Relaxed structures from a DFT study of Ca on C's site in C (Fd-3m)

They can include metastable forms and reference structures, such as a clean host or a free molecule. Learned potentials proposed many of the starting structures, and made any amorphous part.

A periodic cell (C127Ca, charge -2), relaxed in r2SCAN:
128
Lattice="7.1195 -7.1195 0 7.1195 0 7.1195 0 -7.1195 7.1195" pbc="T T T"
C 4.865 -3.974 1.322
C 3.14 -2.247 1.319
C 1.55 -0.638 1.524
C 6.423 -5.516 1.605
C 7.607 -8.477 2.245
C 3.992 -4.891 2.228
C 2.227 -3.12 2.223
C 5.749 -6.635 2.264
C 6.685 -7.557 3.109
C 4.865 -5.797 3.145
C 8.454 -5.788 3.108
C 3.112 -4.006 3.111
C 6.69 -3.974 3.145
C 1.326 -2.246 3.133
C 4.897 -2.222 3.108
C 3.14 -0.432 3.134
C 7.569 -10.235 4.002
C 5.791 -8.45 4
C 9.346 -8.455 4.007
C 4.002 -6.672 4.006
C 7.567 -6.673 4
C 2.228 -4.894 3.996
C 5.781 -4.891 4.014
C 4.004 -3.115 4.003
C 6.678 -9.346 4.891
C 4.898 -7.565 4.891
C 8.458 -7.564 4.894
C 3.141 -5.799 4.87
C 6.678 -5.784 4.894
C 10.239 -5.785 4.892
C 1.326 -3.984 4.871
C 4.898 -4.009 4.897
C 8.458 -4.005 4.891
C 6.69 -2.256 4.862
C 3.112 -2.224 4.894
C 4.866 -0.435 4.861
C 7.609 -11.99 5.758
C 5.791 -10.237 5.788
C 9.346 -10.228 5.781
C 4.008 -8.452 5.785
C 7.566 -8.454 5.782
C 11.112 -8.459 5.778
C 5.787 -6.675 5.783
C 9.345 -6.675 5.783
C 2.257 -6.644 5.758
C 4.012 -4.894 5.782
C 7.566 -4.895 5.783
C 5.781 -3.127 5.778
C 6.427 -0.715 6.407
C 1.564 -5.582 6.47
C 6.685 -11.127 6.682
C 4.898 -9.346 6.673
C 8.457 -9.343 6.673
C 3.119 -7.563 6.675
C 6.677 -7.565 6.672
C 10.234 -7.566 6.672
C 4.9 -5.786 6.673
C 8.458 -5.784 6.671
C 12.022 -5.794 6.682
C 3.141 -3.982 6.686
C 6.677 -4.008 6.671
C 10.238 -4.004 6.672
C 4.865 -2.257 6.684
C 8.455 -2.221 6.675
C 9.377 -11.989 7.531
C 12.869 -8.495 7.523
Ca 7.436 -13.775 7.551
C 5.749 -11.975 7.604
C 4.002 -10.232 7.566
C 7.566 -10.236 7.564
C 11.122 -10.237 7.558
C 2.254 -8.478 7.592
C 5.787 -8.454 7.563
C 9.345 -8.454 7.562
C 4.006 -6.675 7.562
C 7.566 -6.675 7.562
C 11.126 -6.675 7.563
C 5.787 -4.895 7.562
C 9.345 -4.895 7.562
C 7.566 -3.114 7.56
C 8.454 -11.129 8.45
C 12.022 -7.557 8.444
C 3.118 -5.787 8.45
C 6.684 -2.222 8.444
C 6.677 -9.343 8.454
C 10.239 -9.345 8.452
C 4.899 -7.565 8.451
C 8.457 -7.565 8.453
C 6.677 -5.785 8.453
C 10.233 -5.784 8.454
C 4.897 -4.004 8.452
C 8.457 -4.006 8.451
C 11.126 -12.018 9.339
C 5.781 -10.223 9.347
C 9.344 -10.236 9.34
C 12.911 -10.233 9.337
C 4.011 -8.455 9.343
C 7.566 -8.455 9.342
C 11.129 -8.451 9.338
C 5.786 -6.676 9.342
C 9.345 -6.676 9.342
C 7.566 -4.896 9.341
C 9.374 -13.826 9.366
C 7.537 -11.976 9.382
C 10.238 -11.126 10.231
C 8.458 -9.346 10.233
C 12.021 -9.342 10.229
C 6.677 -7.567 10.23
C 10.239 -7.565 10.233
C 4.897 -5.785 10.233
C 8.457 -5.786 10.231
C 6.678 -4.005 10.233
C 11.122 -13.798 11.119
C 9.343 -12.017 11.121
C 12.911 -12.02 11.125
C 7.562 -10.234 11.123
C 11.128 -10.235 11.123
C 5.781 -8.46 11.11
C 9.344 -8.453 11.123
C 7.567 -6.678 11.123
C 12.021 -11.128 12.015
C 10.238 -9.344 12.014
C 8.455 -7.562 12.016
C 6.686 -5.794 12.015
C 12.869 -13.837 12.862
C 11.129 -12.019 12.907
C 9.343 -10.234 12.904
C 7.537 -8.493 12.865

A periodic cell (C127Ca), relaxed in r2SCAN:
128
Lattice="7.1195 -7.1195 0 7.1195 0 7.1195 0 -7.1195 7.1195" pbc="T T T"
C 4.851 -3.957 1.343
C 3.155 -2.258 1.327
C 1.593 -0.701 1.497
C 6.319 -5.471 1.635
C 7.594 -8.477 2.222
C 3.979 -4.881 2.238
C 2.232 -3.122 2.225
C 5.719 -6.646 2.271
C 6.682 -7.55 3.107
C 8.438 -5.794 3.115
C 3.109 -4 3.121
C 1.343 -2.241 3.135
C 4.898 -2.21 3.125
C 3.149 -0.445 3.147
C 4.851 -5.776 3.161
C 6.66 -3.949 3.17
C 7.568 -10.234 4.004
C 5.791 -8.455 3.995
C 9.351 -8.454 4.016
C 4.004 -6.676 4.006
C 7.561 -6.673 4.009
C 2.23 -4.894 4
C 5.772 -4.88 4.033
C 4.005 -3.108 4.012
C 6.682 -9.346 4.891
C 4.905 -7.566 4.888
C 8.458 -7.564 4.898
C 3.152 -5.795 4.864
C 6.675 -5.781 4.902
C 10.235 -5.787 4.892
C 1.34 -3.985 4.88
C 4.897 -3.995 4.91
C 8.456 -4.007 4.892
C 3.119 -2.219 4.902
C 6.688 -2.227 4.892
C 4.888 -0.433 4.89
C 2.276 -6.677 5.734
C 7.591 -12.017 5.764
C 5.791 -10.241 5.782
C 9.349 -10.225 5.786
C 4.019 -8.461 5.776
C 7.566 -8.454 5.784
C 11.124 -8.45 5.789
C 5.788 -6.675 5.784
C 9.343 -6.673 5.786
C 4.016 -4.891 5.782
C 7.566 -4.894 5.787
C 5.788 -3.109 5.791
C 1.57 -5.633 6.436
C 6.584 -0.556 6.563
C 6.681 -11.128 6.685
C 4.904 -9.348 6.67
C 8.457 -9.341 6.675
C 3.139 -7.573 6.663
C 6.679 -7.565 6.673
C 10.234 -7.562 6.676
C 4.904 -5.784 6.673
C 8.457 -5.784 6.676
C 12.009 -5.786 6.679
C 3.145 -3.976 6.677
C 6.68 -4.003 6.676
C 10.237 -4.006 6.67
C 4.887 -2.231 6.686
C 8.464 -2.232 6.667
C 9.384 -11.996 7.521
C 12.899 -8.461 7.542
C 5.719 -11.962 7.584
C 4.005 -10.232 7.56
C 7.56 -10.229 7.565
C 11.131 -10.227 7.562
C 2.28 -8.507 7.556
C 5.788 -8.454 7.562
C 9.343 -8.452 7.566
C 4.017 -6.682 7.557
C 7.565 -6.675 7.563
C 11.118 -6.67 7.567
C 5.79 -4.895 7.564
C 9.344 -4.893 7.563
C 7.571 -3.115 7.56
Ca 7.607 -13.563 7.847
C 8.438 -11.123 8.445
C 3.129 -5.799 8.44
C 6.683 -2.224 8.443
C 6.674 -9.336 8.457
C 10.234 -9.346 8.451
C 4.905 -7.566 8.454
C 8.457 -7.562 8.455
C 12.009 -7.557 8.451
C 6.681 -5.784 8.455
C 10.228 -5.78 8.457
C 4.9 -4.005 8.451
C 8.458 -4.006 8.454
C 11.127 -12.019 9.339
C 9.341 -10.241 9.34
C 12.911 -10.234 9.338
C 4.02 -8.457 9.349
C 7.566 -8.451 9.345
C 11.123 -8.454 9.34
C 5.791 -6.674 9.344
C 9.344 -6.675 9.345
C 7.567 -4.894 9.345
C 9.393 -13.838 9.366
C 7.506 -11.947 9.407
C 5.772 -10.205 9.359
C 10.236 -11.13 10.227
C 8.456 -9.346 10.232
C 12.02 -9.345 10.226
C 6.68 -7.562 10.236
C 10.237 -7.567 10.232
C 4.901 -5.786 10.234
C 8.458 -5.784 10.233
C 6.679 -4.004 10.234
C 11.133 -13.795 11.132
C 9.341 -12.018 11.116
C 12.911 -12.019 11.124
C 7.562 -10.218 11.14
C 11.128 -10.238 11.119
C 9.346 -8.459 11.117
C 5.789 -8.447 11.13
C 7.571 -6.677 11.124
C 12.02 -11.13 12.011
C 10.24 -9.35 12.008
C 8.464 -7.57 12.007
C 6.683 -5.794 12.015
C 12.9 -13.814 12.897
C 11.123 -12.017 12.902
C 9.346 -10.241 12.898
C 7.557 -8.461 12.896

A periodic cell (C127Ca, atomic moments summing to 1.5 μB), relaxed in r2SCAN:
128
Lattice="7.1195 -7.1195 0 7.1195 0 7.1195 0 -7.1195 7.1195" pbc="T T T"
C 4.855 -3.968 1.325
C 3.15 -2.263 1.326
C 6.374 -5.514 1.581
C 1.598 -0.735 1.558
C 7.586 -8.501 2.247
C 3.984 -4.891 2.225
C 2.227 -3.132 2.224
C 5.733 -6.65 2.255
C 6.679 -7.559 3.108
C 4.859 -5.79 3.145
C 8.442 -5.798 3.109
C 3.112 -4.008 3.111
C 6.671 -3.969 3.148
C 1.332 -2.257 3.141
C 4.899 -2.221 3.116
C 3.149 -0.451 3.145
C 7.559 -10.238 4
C 5.784 -8.455 3.994
C 9.347 -8.462 4.015
C 3.998 -6.678 4.002
C 7.56 -6.678 4.004
C 2.225 -4.893 3.988
C 5.776 -4.89 4.017
C 4.004 -3.115 4.003
C 6.673 -9.345 4.889
C 4.895 -7.568 4.888
C 8.455 -7.568 4.894
C 3.144 -5.79 4.861
C 6.672 -5.786 4.894
C 10.232 -5.79 4.888
C 1.331 -3.977 4.861
C 4.898 -4.003 4.896
C 8.451 -4.01 4.887
C 3.118 -2.223 4.896
C 6.683 -2.241 4.878
C 4.883 -0.438 4.881
C 7.572 -11.985 5.741
C 2.255 -6.672 5.742
C 5.78 -10.236 5.778
C 9.347 -10.222 5.776
C 4.005 -8.46 5.777
C 7.561 -8.455 5.78
C 11.12 -8.455 5.783
C 5.784 -6.678 5.78
C 9.341 -6.676 5.781
C 4.017 -4.892 5.776
C 7.563 -4.899 5.781
C 5.784 -3.119 5.783
C 1.598 -5.535 6.384
C 6.55 -0.585 6.535
C 6.672 -11.118 6.677
C 4.894 -9.347 6.67
C 8.454 -9.341 6.669
C 3.124 -7.57 6.674
C 6.674 -7.567 6.67
C 10.232 -7.565 6.671
C 4.901 -5.787 6.669
C 8.453 -5.788 6.67
C 12.008 -5.788 6.673
C 3.149 -3.974 6.668
C 6.676 -4.01 6.67
C 10.232 -4.009 6.667
C 4.882 -2.239 6.68
C 8.454 -2.236 6.668
C 9.382 -11.98 7.533
C 12.89 -8.471 7.538
C 5.724 -11.969 7.579
C 3.999 -10.237 7.559
C 7.558 -10.229 7.558
C 11.128 -10.229 7.559
C 2.266 -8.511 7.571
C 5.783 -8.456 7.559
C 9.341 -8.454 7.56
C 4.012 -6.682 7.557
C 7.562 -6.678 7.559
C 11.118 -6.675 7.56
C 5.785 -4.898 7.56
C 9.34 -4.899 7.558
C 7.565 -3.122 7.558
Ca 7.685 -13.636 7.747
C 8.439 -11.12 8.441
C 10.232 -9.346 8.448
C 8.453 -7.567 8.45
C 12.01 -7.562 8.444
C 3.123 -5.801 8.441
C 6.674 -5.788 8.449
C 4.895 -4.009 8.448
C 8.454 -4.013 8.45
C 6.678 -2.233 8.443
C 6.671 -9.34 8.452
C 4.9 -7.57 8.451
C 10.227 -5.786 8.45
C 11.122 -12.02 9.338
C 5.774 -10.219 9.347
C 9.338 -10.238 9.338
C 12.903 -10.238 9.337
C 4.018 -8.464 9.346
C 7.562 -8.455 9.339
C 11.121 -8.455 9.336
C 5.785 -6.678 9.339
C 9.34 -6.678 9.338
C 7.561 -4.899 9.338
C 9.385 -13.842 9.375
C 7.516 -11.972 9.381
C 10.229 -11.131 10.225
C 8.45 -9.348 10.229
C 12.013 -9.347 10.225
C 6.675 -7.567 10.229
C 10.231 -7.569 10.228
C 4.894 -5.791 10.23
C 8.453 -5.788 10.226
C 6.672 -4.01 10.228
C 11.129 -13.801 11.129
C 9.338 -12.021 11.114
C 12.901 -12.019 11.118
C 7.556 -10.229 11.128
C 11.121 -10.239 11.116
C 5.784 -8.455 11.12
C 9.339 -8.459 11.117
C 7.563 -6.678 11.117
C 12.012 -11.13 12.008
C 10.232 -9.35 12.007
C 8.448 -7.569 12.005
C 6.675 -5.794 12.005
C 12.889 -13.819 12.889
C 11.119 -12.019 12.898
C 9.34 -10.242 12.896
C 7.543 -8.475 12.885

A periodic cell (C127Ca, charge +2, atomic moments summing to 1.4 μB), relaxed in r2SCAN:
128
Lattice="7.1195 -7.1195 0 7.1195 0 7.1195 0 -7.1195 7.1195" pbc="T T T"
C 3.133 -2.243 1.337
C 4.857 -3.963 1.35
C 1.542 -0.623 1.51
C 6.472 -5.463 1.654
C 7.576 -8.47 2.237
C 3.987 -4.885 2.232
C 2.224 -3.122 2.223
C 5.761 -6.628 2.283
C 6.687 -7.547 3.125
C 8.46 -5.778 3.132
C 3.108 -4.003 3.115
C 1.341 -2.245 3.132
C 4.889 -2.221 3.108
C 3.132 -0.45 3.13
C 4.857 -5.767 3.155
C 6.665 -3.957 3.16
C 7.562 -10.234 4.002
C 5.79 -8.451 4.004
C 9.343 -8.455 4.009
C 4 -6.678 4.01
C 7.571 -6.668 4.015
C 2.224 -4.894 3.997
C 5.777 -4.885 4.026
C 4 -3.115 4.002
C 6.665 -2.273 4.845
C 6.682 -9.342 4.895
C 4.901 -7.563 4.895
C 8.459 -7.563 4.899
C 3.133 -5.782 4.875
C 6.677 -5.781 4.902
C 10.245 -5.787 4.897
C 1.339 -3.986 4.873
C 4.889 -4.01 4.897
C 8.464 -4.009 4.895
C 3.108 -2.228 4.89
C 4.857 -0.462 4.85
C 7.575 -12 5.768
C 5.79 -10.233 5.785
C 9.343 -10.229 5.782
C 4.011 -8.456 5.781
C 7.567 -8.452 5.786
C 11.106 -8.464 5.772
C 2.246 -6.681 5.767
C 5.788 -6.674 5.786
C 9.349 -6.673 5.785
C 4.008 -4.896 5.784
C 7.57 -4.897 5.785
C 5.776 -3.139 5.772
C 6.473 -0.767 6.351
C 1.541 -5.607 6.495
C 6.687 -11.111 6.69
C 4.901 -9.342 6.674
C 8.459 -9.338 6.674
C 3.128 -7.564 6.674
C 6.679 -7.563 6.674
C 10.234 -7.567 6.671
C 4.9 -5.785 6.673
C 8.46 -5.787 6.673
C 12.025 -5.801 6.689
C 3.132 -3.987 6.669
C 6.677 -4.014 6.669
C 10.245 -4.01 6.675
C 4.857 -2.267 6.655
C 8.461 -2.245 6.665
C 12.881 -8.515 7.515
Ca 7.2 -13.795 7.562
C 5.761 -11.954 7.609
C 9.365 -11.999 7.568
C 4 -10.226 7.56
C 7.57 -10.221 7.569
C 11.119 -10.243 7.564
C 2.246 -8.471 7.556
C 5.788 -8.451 7.562
C 9.348 -8.452 7.564
C 4.012 -6.675 7.562
C 7.568 -6.675 7.562
C 11.124 -6.675 7.562
C 5.788 -4.898 7.562
C 9.348 -4.898 7.56
C 7.571 -3.128 7.555
C 12.025 -7.548 8.435
C 6.679 -5.787 8.45
C 6.687 -2.238 8.435
C 8.46 -11.104 8.46
C 6.677 -9.335 8.456
C 10.245 -9.339 8.45
C 4.9 -7.564 8.451
C 8.46 -7.563 8.45
C 3.128 -5.786 8.451
C 10.234 -5.783 8.454
C 4.901 -4.008 8.45
C 8.459 -4.012 8.45
C 11.131 -12.013 9.344
C 9.357 -10.226 9.344
C 12.91 -10.237 9.339
C 4.009 -8.454 9.341
C 7.57 -8.452 9.34
C 11.141 -8.451 9.339
C 5.788 -6.675 9.339
C 9.348 -6.676 9.339
C 7.567 -4.899 9.338
C 9.366 -13.788 9.358
C 7.583 -11.946 9.41
C 5.777 -10.211 9.352
C 10.245 -11.122 10.234
C 8.463 -9.341 10.229
C 12.028 -9.342 10.229
C 6.677 -7.568 10.222
C 10.244 -7.562 10.227
C 4.901 -5.787 10.23
C 8.46 -5.787 10.225
C 6.683 -4.008 10.229
C 11.118 -13.792 11.114
C 9.357 -12.012 11.13
C 12.909 -12.017 11.12
C 7.578 -10.235 11.122
C 11.136 -10.234 11.122
C 5.777 -8.464 11.098
C 9.357 -8.457 11.113
C 7.571 -6.682 11.109
C 12.028 -11.127 12.014
C 10.245 -9.347 12.01
C 8.46 -7.572 11.992
C 6.687 -5.802 11.998
C 12.881 -13.841 12.842
C 7.583 -8.523 12.834
C 11.141 -12.017 12.905
C 9.357 -10.244 12.899

A periodic cell (C127Ca, charge +4), relaxed in r2SCAN:
128
Lattice="7.1195 -7.1195 0 7.1195 0 7.1195 0 -7.1195 7.1195" pbc="T T T"
C 4.862 -3.964 1.365
C 3.158 -2.261 1.366
C 6.41 -5.484 1.622
C 1.62 -0.703 1.598
C 7.578 -8.467 2.244
C 3.991 -4.884 2.235
C 2.236 -3.128 2.234
C 5.765 -6.65 2.255
C 6.688 -7.547 3.131
C 8.451 -5.785 3.132
C 3.118 -4.002 3.119
C 4.901 -2.22 3.117
C 4.863 -5.753 3.155
C 6.656 -3.96 3.16
C 1.368 -2.257 3.153
C 3.158 -0.472 3.158
C 7.553 -10.232 4.01
C 5.787 -8.451 4.007
C 9.353 -8.456 4.026
C 4.005 -6.683 4.012
C 7.57 -6.669 4.019
C 2.233 -4.887 3.995
C 5.784 -4.885 4.027
C 4.01 -3.112 4.009
C 6.678 -9.337 4.899
C 4.902 -7.559 4.9
C 8.459 -7.561 4.908
C 3.152 -5.753 4.864
C 6.68 -5.781 4.907
C 10.236 -5.781 4.901
C 1.367 -3.969 4.865
C 4.9 -4.003 4.9
C 8.459 -4.004 4.901
C 6.655 -2.261 4.858
C 3.119 -2.222 4.899
C 4.861 -0.469 4.861
C 7.569 -11.999 5.777
C 5.786 -10.229 5.786
C 9.352 -10.216 5.785
C 4.011 -8.451 5.786
C 11.11 -8.457 5.782
C 7.566 -8.449 5.789
C 2.243 -6.672 5.776
C 5.791 -6.672 5.79
C 9.346 -6.67 5.79
C 4.023 -4.888 5.785
C 7.57 -4.894 5.791
C 5.784 -3.13 5.782
C 1.594 -5.534 6.433
C 6.409 -0.726 6.384
C 6.684 -11.103 6.689
C 4.902 -9.337 6.678
C 8.459 -9.331 6.678
C 3.136 -7.553 6.688
C 6.681 -7.559 6.68
C 10.231 -7.56 6.678
C 4.908 -5.781 6.678
C 8.459 -5.782 6.68
C 12.007 -5.787 6.686
C 3.154 -3.964 6.65
C 6.679 -4.01 6.677
C 10.237 -4.003 6.678
C 4.861 -2.258 6.651
C 8.45 -2.237 6.683
C 12.882 -8.48 7.548
Ca 7.488 -13.805 7.594
C 5.764 -11.978 7.581
C 9.367 -11.993 7.566
C 4.007 -10.228 7.555
C 7.569 -10.218 7.569
C 11.124 -10.234 7.581
C 2.254 -8.471 7.571
C 5.791 -8.449 7.566
C 9.346 -8.447 7.568
C 4.023 -6.671 7.569
C 7.569 -6.67 7.568
C 11.119 -6.67 7.567
C 5.792 -4.893 7.569
C 9.348 -4.893 7.567
C 7.569 -3.123 7.567
C 12.008 -7.549 8.447
C 3.135 -5.79 8.45
C 6.688 -2.235 8.444
C 8.451 -11.103 8.454
C 6.679 -9.331 8.458
C 10.237 -9.335 8.457
C 4.909 -7.562 8.458
C 8.459 -7.558 8.456
C 6.682 -5.782 8.457
C 10.232 -5.78 8.458
C 4.902 -4.004 8.457
C 8.46 -4.009 8.459
C 11.129 -12.008 9.349
C 9.35 -10.226 9.349
C 12.906 -10.229 9.348
C 7.57 -8.447 9.345
C 11.129 -8.45 9.347
C 5.791 -6.669 9.345
C 9.347 -6.67 9.346
C 7.567 -4.891 9.347
C 9.373 -13.794 9.367
C 7.561 -11.972 9.381
C 5.784 -10.212 9.354
C 4.027 -8.457 9.352
C 10.238 -11.12 10.237
C 8.458 -9.337 10.234
C 12.02 -9.338 10.235
C 6.679 -7.561 10.228
C 10.237 -7.559 10.235
C 4.902 -5.781 10.233
C 8.459 -5.78 10.229
C 6.678 -4.003 10.235
C 11.126 -13.776 11.126
C 9.35 -12.008 11.129
C 12.905 -12.008 11.126
C 7.581 -10.23 11.128
C 11.128 -10.229 11.127
C 5.784 -8.457 11.109
C 9.35 -8.452 11.124
C 7.568 -6.671 11.116
C 12.019 -11.12 12.018
C 10.238 -9.339 12.018
C 8.449 -7.557 12.001
C 6.685 -5.791 12.002
C 12.884 -13.803 12.878
C 11.128 -12.009 12.906
C 9.35 -10.233 12.905
C 7.561 -8.483 12.873

A periodic cell (C127Ca, charge -1, atomic moments summing to 0.8 μB), relaxed in r2SCAN:
128
Lattice="7.1195 -7.1195 0 7.1195 0 7.1195 0 -7.1195 7.1195" pbc="T T T"
C 4.865 -3.968 1.332
C 3.138 -2.243 1.319
C 1.521 -0.586 1.47
C 6.432 -5.467 1.647
C 7.613 -8.468 2.234
C 3.991 -4.888 2.23
C 2.229 -3.119 2.22
C 5.75 -6.629 2.281
C 6.693 -7.553 3.112
C 8.466 -5.784 3.115
C 3.111 -4.006 3.114
C 1.333 -2.243 3.127
C 4.895 -2.222 3.106
C 3.136 -0.434 3.127
C 4.863 -5.784 3.152
C 6.691 -3.968 3.151
C 7.575 -10.237 4.003
C 5.797 -8.45 3.999
C 9.347 -8.455 4.004
C 4.002 -6.673 4.01
C 7.574 -6.67 4.004
C 2.228 -4.898 4.002
C 5.783 -4.887 4.021
C 4.005 -3.117 4.002
C 6.685 -9.346 4.891
C 4.903 -7.566 4.892
C 8.462 -7.564 4.894
C 3.133 -5.8 4.88
C 6.682 -5.783 4.897
C 10.247 -5.787 4.892
C 1.331 -3.995 4.879
C 4.895 -4.013 4.898
C 8.467 -4.007 4.891
C 6.691 -2.266 4.852
C 3.11 -2.229 4.89
C 4.863 -0.448 4.851
C 7.606 -12.008 5.773
C 5.796 -10.237 5.786
C 9.346 -10.236 5.783
C 4.013 -8.454 5.784
C 7.571 -8.455 5.782
C 11.11 -8.465 5.772
C 2.249 -6.657 5.772
C 5.792 -6.676 5.783
C 9.351 -6.675 5.782
C 4.007 -4.899 5.785
C 7.572 -4.896 5.782
C 5.782 -3.135 5.772
C 6.431 -0.763 6.352
C 1.501 -5.658 6.546
C 6.691 -11.125 6.682
C 4.903 -9.346 6.671
C 8.461 -9.345 6.673
C 3.124 -7.567 6.673
C 6.682 -7.567 6.672
C 10.237 -7.569 6.669
C 4.902 -5.788 6.672
C 8.462 -5.786 6.671
C 12.028 -5.799 6.683
C 3.133 -3.993 6.685
C 6.681 -4.012 6.668
C 10.247 -4.008 6.672
C 4.862 -2.267 6.669
C 8.466 -2.23 6.67
C 9.369 -12.004 7.542
C 12.87 -8.515 7.514
Ca 7.222 -13.817 7.581
C 5.754 -11.96 7.603
C 4.005 -10.23 7.565
C 7.572 -10.234 7.567
C 11.122 -10.245 7.557
C 2.256 -8.471 7.583
C 5.791 -8.455 7.561
C 9.349 -8.456 7.562
C 4.01 -6.676 7.562
C 7.571 -6.676 7.561
C 11.126 -6.676 7.561
C 5.791 -4.899 7.56
C 9.35 -4.897 7.56
C 7.573 -3.12 7.555
C 10.247 -9.344 8.45
C 4.902 -7.566 8.45
C 12.026 -7.553 8.437
C 4.904 -4.007 8.45
C 8.462 -4.008 8.449
C 6.693 -2.227 8.437
C 8.466 -11.121 8.454
C 6.681 -9.341 8.454
C 8.462 -7.566 8.452
C 3.124 -5.787 8.451
C 6.682 -5.787 8.451
C 10.237 -5.785 8.453
C 11.134 -12.018 9.338
C 9.356 -10.232 9.34
C 12.917 -10.234 9.335
C 4.01 -8.454 9.34
C 7.572 -8.456 9.341
C 11.139 -8.452 9.337
C 5.79 -6.677 9.338
C 9.349 -6.677 9.341
C 7.572 -4.898 9.339
C 9.374 -13.817 9.355
C 7.569 -11.961 9.395
C 5.783 -10.218 9.35
C 10.248 -11.126 10.23
C 8.467 -9.345 10.231
C 12.03 -9.342 10.227
C 6.681 -7.569 10.226
C 10.246 -7.565 10.23
C 4.904 -5.787 10.231
C 8.461 -5.788 10.231
C 6.687 -4.006 10.231
C 11.123 -13.799 11.113
C 9.355 -12.016 11.123
C 12.916 -12.02 11.122
C 7.573 -10.236 11.121
C 11.137 -10.235 11.12
C 5.783 -8.466 11.102
C 9.355 -8.455 11.118
C 7.573 -6.683 11.119
C 12.029 -11.129 12.014
C 10.247 -9.347 12.011
C 8.466 -7.568 12.008
C 6.69 -5.798 12.009
C 12.873 -13.839 12.843
C 7.568 -8.511 12.846
C 11.139 -12.02 12.905
C 9.354 -10.24 12.902

A periodic cell (C127Ca, charge +1, atomic moments summing to 0.7 μB), relaxed in r2SCAN:
128
Lattice="7.1195 -7.1195 0 7.1195 0 7.1195 0 -7.1195 7.1195" pbc="T T T"
Ca 7.065 -6.671 0.445
C 4.853 -3.959 1.35
C 3.132 -2.235 1.328
C 1.513 -0.551 1.438
C 6.471 -5.456 1.661
C 7.591 -8.451 2.219
C 3.982 -4.882 2.236
C 2.222 -3.114 2.22
C 5.752 -6.622 2.297
C 6.69 -7.546 3.121
C 8.47 -5.78 3.125
C 3.101 -4 3.118
C 1.332 -2.233 3.121
C 4.888 -2.22 3.107
C 3.132 -0.441 3.122
C 4.853 -5.768 3.159
C 6.667 -3.96 3.158
C 7.567 -10.234 4.002
C 9.341 -8.452 4.001
C 5.794 -8.45 4.002
C 4 -6.675 4.013
C 7.575 -6.666 4.01
C 2.222 -4.898 4.004
C 5.776 -4.886 4.029
C 3.997 -3.115 4.002
C 6.667 -2.271 4.847
C 4.853 -0.463 4.845
C 6.685 -9.343 4.894
C 4.905 -7.563 4.894
C 8.46 -7.563 4.896
C 3.131 -5.79 4.883
C 6.681 -5.782 4.9
C 10.246 -5.787 4.895
C 1.332 -3.997 4.884
C 4.887 -4.01 4.898
C 8.466 -4.007 4.895
C 3.101 -2.231 4.887
C 7.591 -12.018 5.786
C 5.794 -10.235 5.787
C 9.341 -10.236 5.785
C 4.018 -8.455 5.782
C 7.569 -8.452 5.785
C 11.101 -8.468 5.769
C 2.255 -6.673 5.775
C 5.792 -6.675 5.785
C 9.349 -6.674 5.783
C 4.008 -4.9 5.787
C 7.572 -4.896 5.784
C 5.776 -3.142 5.773
C 6.469 -0.775 6.343
C 1.512 -5.678 6.568
C 6.69 -11.116 6.691
C 4.905 -9.343 6.674
C 8.46 -9.342 6.674
C 3.135 -7.568 6.67
C 6.683 -7.563 6.674
C 10.234 -7.567 6.67
C 4.904 -5.787 6.674
C 8.462 -5.785 6.673
C 12.019 -5.798 6.686
C 3.132 -3.995 6.677
C 6.681 -4.013 6.67
C 10.245 -4.008 6.675
C 4.853 -2.272 6.654
C 8.471 -2.238 6.668
C 12.87 -8.529 7.509
C 9.375 -12.006 7.561
C 5.751 -11.941 7.615
C 4 -10.224 7.563
C 7.575 -10.227 7.571
C 11.119 -10.245 7.562
C 2.256 -8.463 7.565
C 5.792 -8.452 7.562
C 9.349 -8.454 7.563
C 4.016 -6.675 7.562
C 7.572 -6.675 7.562
C 11.121 -6.675 7.562
C 5.792 -4.898 7.562
C 9.349 -4.896 7.561
C 7.575 -3.122 7.554
C 10.245 -9.342 8.45
C 12.019 -7.551 8.438
C 8.46 -4.008 8.45
C 6.69 -2.233 8.434
C 8.47 -11.111 8.457
C 6.681 -9.337 8.455
C 4.904 -7.563 8.45
C 8.462 -7.564 8.452
C 3.135 -5.782 8.455
C 6.683 -5.786 8.45
C 10.234 -5.782 8.455
C 4.905 -4.007 8.45
C 11.138 -12.014 9.343
C 9.359 -10.228 9.345
C 12.913 -10.234 9.337
C 4.009 -8.45 9.337
C 7.572 -8.453 9.341
C 11.139 -8.453 9.341
C 5.792 -6.675 9.339
C 9.349 -6.676 9.341
C 7.57 -4.898 9.339
C 9.375 -13.796 9.35
C 7.592 -11.95 9.406
C 5.776 -10.209 9.351
C 10.25 -11.123 10.233
C 8.466 -9.343 10.23
C 12.032 -9.342 10.229
C 6.681 -7.568 10.224
C 10.245 -7.562 10.229
C 4.904 -5.787 10.23
C 8.46 -5.787 10.229
C 6.685 -4.007 10.23
C 11.119 -13.794 11.111
C 9.359 -12.012 11.128
C 12.913 -12.019 11.122
C 7.576 -10.235 11.122
C 11.137 -10.234 11.122
C 5.776 -8.464 11.095
C 9.359 -8.457 11.116
C 7.575 -6.684 11.114
C 12.031 -11.127 12.014
C 10.25 -9.345 12.011
C 8.47 -7.569 11.999
C 6.69 -5.804 12.004
C 12.87 -13.847 12.827
C 7.591 -8.519 12.837
C 11.139 -12.015 12.903
C 9.359 -10.241 12.9
